Computed properties of Sn2Si3Ge (Cm)

Sn2Si3Ge was built from SnSi2 (C2/m; itself made from Si by substitution) by replacing 25% of the Si by Ge in an ordered pattern.

How was it computed?
The DFT code relaxed the cell in PBE, with the DFT code's soft PAW datasets, plane waves to 420 eV, Gaussian smearing of 0.1 eV. That geometry also served for the hybrid HSE06. A copy was also relaxed with the machine-learned potential PET-OMAD-S and r2SCAN.

Computing times, on virtual CPUs of a shared Intel Xeon (Granite Rapids) server
Method | k-points | One run
PBE | 10×10×8 | 7.6 min on 1 CPU
r2SCAN | 10×10×8 | 4.6 min on 1 CPU
HSE06 | 6×6×4 | 7.8 min on 2 CPUs
PET-OMAD-S | n/a | under 1 s on 1 CPU
One run is the wall time to compute the 6-atom cell from scratch, at fixed geometry with those k-points, plus any analysis of its bands, orbitals and charges, which differs between methods.

Where are the atoms?
The crystal is monoclinic (Cm). Its primitive cell in extended XYZ format, in Å:
6
Lattice="-4.3736 2.0793 -5.3101 -4.3736 -2.0793 -5.3101 -2.5501 0 5.3521" pbc="T T T"
Ge -5.567 0 -5.26
Si -5.688 0 -0.015
Si -4.56 0 2.065
Si -6.769 0 -7.37
Sn -2 0 1.468
Sn -9.307 0 -6.693

What is known of its stability?
At 0 K, PET-OMAD-S finds no imaginary vibration in a supercell of 48 atoms. In PBE it is unstable against its elements.

What does the calculation predict?
Property | Method and value
Band gap (eV) | PBE gives 0.10, HSE06 gives 0.59, r2SCAN gives 0.33
Formation energy (eV/atom) | PBE gives 0.096, PET-OMAD-S gives 0.085, r2SCAN gives 0.093
Volume per atom (Å³) | PBE gives 25.61, PET-OMAD-S gives 24.69, r2SCAN gives 24.94
Bulk modulus (GPa) | PET-OMAD-S gives 63
Harmonic-mean electron mass (m_e) | r2SCAN gives 0.216
Harmonic-mean hole mass (m_e) | r2SCAN gives 0.12